Relaxed structures: HfTaW2Si2

The amount of Ti in HfTaW2Si2 was varied, by putting it in place of one W atom in cells of 36, 24 and 12 atoms. In each cell the atoms and the lattice relaxed.

HfTaW2Si2 (Fmm2), relaxed in HSE12:
{"group": "Fmm2", "cell": {"a": 5.059, "b": 8.686, "c": 8.487}, "sites": [["Hf", "4a", 0, 0, 0.1597], ["Si", "8b", 0.25, 0.25, 0.2526], ["Ta", "4a", 0, 0, 0.8306], ["W", "8c", 0, 0.1613, 0.5022]]}

Ti substituting for W in HfTaW2Si2 (Fmm2), 8.33% Ti, relaxed in r2SCAN:
36
Lattice="0 -0.0007 -8.5134 -7.5793 -0.0004 -4.2567 0 8.7379 0.0007" pbc="T T T"
Si -6.317 2.185 -10.627
Si -3.789 2.185 -10.627
Si -6.316 6.551 -10.619
Si -3.79 6.551 -10.619
Ta -5.053 0.006 -9.943
W -2.524 1.413 -8.495
W -5.053 2.896 -8.493
W -0.006 2.973 -8.496
Ti -5.053 5.726 -8.508
W 0 5.793 -8.498
W -7.571 7.332 -8.494
W -2.535 7.332 -8.494
Hf -5.053 0.01 -7.151
Hf 0 0.002 -7.161
Hf -2.524 4.362 -7.157
Si -6.318 2.184 -6.351
Si -3.788 2.184 -6.351
Si -1.263 2.181 -6.361
Si -6.32 6.547 -6.368
Si -3.786 6.547 -6.368
Si -1.262 6.56 -6.363
Ta -2.525 0 -5.685
Ta -5.053 4.372 -5.676
Ta -0.001 4.369 -5.695
W -5.053 1.414 -4.236
W -0.003 1.414 -4.239
W -2.52 2.974 -4.239
W -2.527 5.793 -4.241
W -5.053 7.343 -4.244
Hf -2.526 0.003 -2.904
Hf -5.053 4.37 -2.914
Hf -0.003 4.362 -2.9
Si -1.264 2.182 -2.104
Si -1.264 6.561 -2.107
Ta -0.001 0 -1.428
Ta -2.525 4.369 -1.438

Ti substituting for W in HfTaW2Si2 (Fmm2), 8.33% Ti, relaxed in PBEsol:
36
Lattice="0 -0.0008 -8.4689 -7.5565 -0.0004 -4.2344 0 8.7063 0.0008" pbc="T T T"
W -7.554 5.767 -12.688
Hf -7.555 0.001 -11.359
Si -6.298 2.178 -10.573
Si -3.777 2.178 -10.573
Si -6.295 6.527 -10.56
Si -3.78 6.527 -10.56
Ta -5.038 0.008 -9.885
W -2.516 1.404 -8.452
W -5.038 2.894 -8.45
W -0.007 2.966 -8.453
Ti -5.038 5.7 -8.461
W -7.549 7.311 -8.449
W -2.526 7.311 -8.449
Hf -5.038 0.01 -7.116
Hf -2.515 4.347 -7.121
Si -6.299 2.177 -6.32
Si -3.776 2.177 -6.32
Si -1.259 2.172 -6.33
Si -6.299 6.524 -6.337
Si -3.776 6.524 -6.337
Si -1.258 6.536 -6.33
Ta -2.519 0 -5.651
Ta -0.003 4.352 -5.661
Ta -5.038 4.356 -5.642
W -5.038 1.404 -4.216
W -0.003 1.404 -4.218
W -2.512 2.967 -4.218
W -2.521 5.768 -4.219
W -5.038 7.319 -4.221
Hf -2.52 0.001 -2.89
Hf -0.004 4.347 -2.886
Hf -5.038 4.355 -2.901
Si -1.26 2.173 -2.095
Si -1.261 6.537 -2.096
Ta 0 0 -1.417
Ta -2.516 4.353 -1.427

Ti substituting for W in HfTaW2Si2 (Fmm2), 8.33% Ti, relaxed in HSE06:
36
Lattice="0 -0.0019 -8.5127 -7.5896 -0.001 -4.2563 0 8.7136 0.002" pbc="T T T"
W -7.587 5.782 -12.752
Si -6.325 2.178 -10.623
Si -3.795 2.178 -10.623
Si -6.324 6.533 -10.616
Si -3.795 6.533 -10.616
Ta -5.06 0.004 -9.953
W -2.527 1.416 -8.492
W -5.06 2.877 -8.486
W -0.005 2.96 -8.491
Ti -5.06 5.715 -8.51
W -7.582 7.302 -8.489
W -2.538 7.302 -8.489
Hf -0.001 0.003 -7.158
Hf -2.529 4.348 -7.154
Hf -5.06 0.012 -7.147
Si -1.265 2.175 -6.358
Si -6.327 6.527 -6.368
Si -3.792 6.527 -6.368
Si -1.263 6.54 -6.362
Si -6.327 2.176 -6.347
Si -3.793 2.176 -6.347
Ta -5.06 4.357 -5.683
Ta 0.001 4.357 -5.703
Ta -2.529 8.71 -5.691
W -5.06 1.418 -4.23
W -0.003 1.417 -4.235
W -2.525 2.961 -4.235
W -2.532 5.784 -4.239
W -5.06 7.316 -4.243
Hf -2.528 0.004 -2.902
Hf -0.001 4.349 -2.898
Hf -5.06 4.357 -2.91
Si -1.265 2.176 -2.101
Si -1.267 6.541 -2.106
Ta -2.53 4.358 -1.447
Ta -0.001 8.711 -1.435

Ti substituting for W in HfTaW2Si2 (Fmm2), 12.5% Ti, relaxed in r2SCAN:
24
Lattice="5.0532 4.3716 -4.2606 -5.0532 4.3716 -4.2606 5.0532 4.3717 4.2607" pbc="T T T"
Hf 0.002 8.741 -7.164
Si -1.261 6.562 -6.358
Si 1.265 6.554 -6.368
Ta 2.527 8.746 -5.696
Ti 2.527 5.734 -4.256
W -2.527 5.79 -4.243
W 0.011 7.347 -4.241
W 5.043 7.347 -4.241
W 5.055 10.173 -4.244
Hf -0.002 4.369 -2.904
Hf 2.527 8.75 -2.897
Si -1.265 2.182 -2.107
Si 1.261 2.19 -2.097
Si -1.264 6.562 -2.116
Si 1.26 6.552 -2.112
Si 3.793 6.552 -2.112
Si 6.317 6.562 -2.116
Ta 2.527 4.375 -1.424
Ta 5.057 8.746 -1.433
W 5.051 5.802 0.017
W 7.58 7.271 0.023
W 2.527 7.352 0.013
Hf 2.527 4.374 1.34
Ta 5.05 4.374 2.827

Ti substituting for W in HfTaW2Si2 (Fmm2), 12.5% Ti, relaxed in PBEsol:
24
Lattice="5.0394 4.3556 -4.236 -5.0394 4.3556 -4.236 5.0394 4.3558 4.2363" pbc="T T T"
Hf 0.004 8.708 -7.124
Si -1.257 6.538 -6.322
Si 1.263 6.529 -6.328
Ta 2.52 8.716 -5.658
Ti 2.52 5.708 -4.23
W -2.52 5.762 -4.22
W 0.011 7.326 -4.217
W 5.029 7.326 -4.217
W 5.042 10.132 -4.22
Hf -0.004 4.352 -2.888
Hf 2.52 8.718 -2.883
Si -1.263 2.173 -2.092
Si 1.257 2.182 -2.086
Si -1.26 6.539 -2.104
Si 1.259 6.527 -2.103
Si 3.781 6.527 -2.103
Si 6.299 6.539 -2.104
Ta 2.52 4.359 -1.412
Ta 5.04 8.713 -1.422
W 5.036 5.776 0.016
W 2.52 7.327 0.014
W 7.559 7.254 0.021
Hf 2.52 4.359 1.331
Ta 5.039 4.357 2.814

Ti substituting for W in HfTaW2Si2 (Fmm2), 12.5% Ti, relaxed in HSE06:
24
Lattice="5.0607 4.3584 -4.2607 -5.0607 4.3584 -4.2607 5.0607 4.3591 4.2615" pbc="T T T"
Hf 0 8.715 -7.162
Si -1.262 6.541 -6.357
Si 1.268 6.535 -6.366
Ta 2.53 8.72 -5.707
Ti 2.53 5.724 -4.257
W -2.53 5.781 -4.239
W 0.01 7.316 -4.238
W 5.051 7.316 -4.238
W 5.064 10.152 -4.242
Hf 0 4.356 -2.901
Hf 2.53 8.725 -2.894
Si -1.268 2.176 -2.105
Si 1.262 2.182 -2.096
Si -1.266 6.543 -2.114
Si 1.262 6.533 -2.112
Si 3.799 6.533 -2.112
Si 6.326 6.543 -2.114
Ta 2.53 4.361 -1.433
Ta 5.066 8.719 -1.441
W 5.057 5.794 0.019
W 7.591 7.239 0.028
W 2.53 7.325 0.015
Hf 2.53 4.36 1.343
Ta 5.055 4.361 2.819

Ti substituting for W in HfTaW2Si2 (Fmm2), 25% Ti, relaxed in r2SCAN:
12
Lattice="5.0431 0 0 0 4.391 -4.2772 0 4.3838 4.2698" pbc="T T T"
Hf 0 4.384 -2.914
Si 1.261 2.196 -2.107
Si 3.782 2.196 -2.107
Si 1.259 6.584 -2.13
Si 3.784 6.584 -2.13
Ta 2.522 4.398 -1.435
Ti 2.522 1.376 0.005
W 0 2.992 0.017
W 0 5.837 0.01
W 2.522 7.321 0.015
Hf 2.522 4.394 1.349
Ta 0 4.394 2.835

Ti substituting for W in HfTaW2Si2 (Fmm2), 25% Ti, relaxed in PBEsol:
12
Lattice="5.0306 0 0 0 4.3722 -4.2504 0 4.3658 4.2439" pbc="T T T"
Hf 0 4.364 -2.897
Si 1.259 2.186 -2.091
Si 3.772 2.186 -2.091
Si 1.257 6.556 -2.119
Si 3.773 6.556 -2.119
Ta 2.515 4.381 -1.422
Ti 2.515 1.363 0.006
W 0 2.988 0.017
W 0 5.808 0.01
W 2.515 7.296 0.015
Hf 2.515 4.376 1.338
Ta 0 4.374 2.819

Ti substituting for W in HfTaW2Si2 (Fmm2), 25% Ti, relaxed in HSE12:
12
Lattice="5.0398 0 0 0 4.3778 -4.2747 0 4.3683 4.2649" pbc="T T T"
Hf 0 4.37 -2.905
Si 1.262 2.188 -2.104
Si 3.777 2.188 -2.104
Si 1.259 6.562 -2.131
Si 3.781 6.562 -2.131
Ta 2.52 4.383 -1.447
Ti 2.52 1.383 0.004
W 0 2.969 0.019
W 0 5.833 0.009
W 2.52 7.291 0.015
Hf 2.52 4.377 1.352
Ta 0 4.38 2.824

Ti substituting for W in HfTaW2Si2 (Fmm2), 25% Ti, relaxed in HSE06:
12
Lattice="5.0462 0 0 0 4.3836 -4.2764 0 4.3743 4.2668" pbc="T T T"
Hf 0 4.376 -2.909
Si 1.263 2.191 -2.104
Si 3.783 2.191 -2.104
Si 1.26 6.571 -2.131
Si 3.786 6.571 -2.131
Ta 2.523 4.39 -1.446
Ti 2.523 1.38 0.005
W 0 2.978 0.019
W 0 5.837 0.009
W 2.523 7.301 0.016
Hf 2.523 4.383 1.351
Ta 0 4.386 2.827
